Crystal record: WPF (P-6m2)

This crystal was modelled from WPCl (P-6m2; itself made from WSe2 by substitution) by replacing Cl by F.

Method
We optimised the atoms and lattice with plane-wave PBE+D3(BJ) in VASP, keeping the symmetry.

Computing times, on virtual CPUs of a shared server
Method | k-points | One run
PBE+D3(BJ) (VASP) | 15×15×3 | 1.7 min on 1 CPU
r2SCAN+rVV10 (VASP) | 15×15×3 | 4.6 min on 1 CPU
One run is the wall time to compute the 6-atom cell from scratch, at fixed geometry with those k-points, plus any analysis of its bands, orbitals and charges, which differs between methods.

A machine-learned potential finds that this structure, once disturbed, distorts and gains at least 185 meV per atom. The density of states is a broadened average over interpolated bands, and can be 20% or more from the value at the Fermi level itself. The formation energy's elemental references include orthorhombic P.

Structure
The crystal is hexagonal (P-6m2). Its primitive cell in POSCAR format:
WPF
1.0
2.8139 0 0
-1.4069 2.4369 0
0 0 12.8779
P F W
2 2 2
Direct
0.3333 0.6667 0.1499
0.3333 0.6667 0.8501
0 0 0.6269
0 0 0.3731
0.3333 0.6667 0.5
0 0 0

Properties
Method | Formation energy (eV/atom) | Volume per atom (Å³) | Density of states at E_F (states/eV per atom)
PBE+D3(BJ) | −0.366 | 14.72 | 0.89

It has no band gap in PBE+D3(BJ), and the states at the Fermi level are mainly W d. Local-orbital LDA in the program SIESTA disagrees on the formation energy, giving −0.558 eV/atom.